Relaxed structures: Sn2SeTe

Sheets with different numbers of (001) layers were taken from layered Sn2SeTe, stacked as in the bulk. Indices refer to the conventional cell of the ordered crystal (P21/m). Each sheet stands free in vacuum, and its atoms and in-plane lattice relaxed.

Sn2SeTe (P21/m), relaxed in rev-vdW-DF2 (Quantum ESPRESSO):
{"group": "P2_1/m", "cell": {"a": 9.086, "b": 4.353, "c": 12.866, "beta": 110.61}, "sites": [["Se", "2e", 0.4197, 0.25, 0.8543], ["Se", "2e", 0.4392, 0.25, 0.3569], ["Sn", "2e", 0.1565, 0.75, 0.8829], ["Sn", "2e", 0.2498, 0.75, 0.3821], ["Sn", "2e", 0.2791, 0.25, 0.6243], ["Sn", "2e", 0.3691, 0.25, 0.1274], ["Te", "2e", 0.0576, 0.75, 0.6379], ["Te", "2e", 0.0824, 0.75, 0.1379]]}

A sheet of Sn2SeTe (P21/m), 1 layer, relaxed in r2SCAN+rVV10 (VASP):
8
Lattice="4.3567 0 0 0 9.0696 0 0 0 16.2088" pbc="T T F"
Te 1.089 0.368 6.615
Sn 3.268 2.48 6.611
Sn 3.268 6.807 6.813
Se 1.089 4.962 6.86
Se 3.268 2.688 9.296
Sn 1.089 0.218 9.523
Sn 1.089 4.522 9.508
Te 3.268 7.19 9.692

A sheet of Sn2SeTe (P21/m), 1 layer, relaxed in rev-vdW-DF2 (Quantum ESPRESSO):
8
Lattice="4.4074 0 0 0 8.9147 0 0 0 16.2088" pbc="T T F"
Te 1.102 0.313 6.53
Sn 3.306 2.489 6.674
Se 1.102 4.818 6.794
Sn 3.306 6.743 6.828
Se 3.306 2.577 9.394
Sn 1.102 0.262 9.463
Sn 1.102 4.505 9.492
Te 3.306 7.027 9.743

A sheet of Sn2SeTe (P21/m), 2 layers, relaxed in r2SCAN+rVV10 (VASP):
16
Lattice="4.3121 0 0 0 9.2304 0 0 0 22.227" pbc="T T F"
Sn 3.234 7.229 6.533
Te 1.078 0.074 6.644
Sn 3.234 2.805 6.728
Se 1.078 4.607 6.986
Se 3.234 2.327 9.394
Te 3.234 6.984 9.423
Sn 1.078 0.511 9.567
Sn 1.078 4.932 9.681
Sn 3.234 8.93 12.546
Sn 3.234 4.121 12.66
Se 1.078 2.305 12.833
Te 1.078 6.878 12.804
Se 3.234 0.024 15.241
Sn 1.078 1.827 15.499
Te 3.234 4.558 15.584
Sn 1.078 6.633 15.694

A sheet of Sn2SeTe (P21/m), 2 layers, relaxed in rev-vdW-DF2 (Quantum ESPRESSO):
16
Lattice="4.3884 0 0 0 8.9888 0 0 0 22.227" pbc="T T F"
Te 1.097 0.111 6.557
Sn 3.291 6.969 6.566
Sn 3.291 2.682 6.731
Se 1.097 4.555 6.866
Se 3.291 2.321 9.444
Sn 1.097 0.446 9.506
Te 3.291 6.849 9.483
Sn 1.097 4.738 9.605
Sn 3.291 8.761 12.622
Sn 3.291 4.065 12.721
Te 1.097 6.65 12.744
Se 1.097 2.189 12.783
Se 3.291 8.944 15.361
Sn 1.097 1.828 15.496
Te 3.291 4.399 15.67
Sn 1.097 6.53 15.661
